Relaxed structures: HfSiO4

In HfSiO4, every Si atom was replaced by Ti or Sn. Each began in the structure of HfSiO4, and the atoms and the lattice relaxed within its symmetry.

HfSiO4 (I41/amd), relaxed in PBEsol (VASP):
{"group": "I4_1/amd", "origin": 2, "cell": {"a": 6.561, "c": 5.961}, "sites": [["Hf", "4b", 0, 0.25, 0.375], ["O", "16h", 0, 0.0647, 0.6924], ["Si", "4a", 0, 0.25, 0.875]]}

HfTiO4 (I41/amd), relaxed in PBEsol (VASP):
{"group": "I4_1/amd", "origin": 2, "cell": {"a": 6.737, "c": 6.33}, "sites": [["Hf", "4b", 0, 0.25, 0.375], ["O", "16h", 0, 0.0557, 0.6806], ["Ti", "4a", 0, 0.25, 0.875]]}

HfSnO4 (I41/amd), unstable to distortion according to a learned potential, relaxed in PBEsol (VASP):
{"group": "I4_1/amd", "origin": 2, "cell": {"a": 6.734, "c": 6.795}, "sites": [["Hf", "4b", 0, 0.25, 0.375], ["O", "16h", 0, 0.0592, 0.6608], ["Sn", "4a", 0, 0.25, 0.875]]}

HfTiO4 (I41/amd), held on the lattice of HfSiO4, relaxed in PBEsol (VASP):
{"group": "I4_1/amd", "origin": 2, "cell": {"a": 6.561, "c": 5.961}, "sites": [["Hf", "4b", 0, 0.25, 0.375], ["O", "16h", 0, 0.0538, 0.6792], ["Ti", "4a", 0, 0.25, 0.875]]}
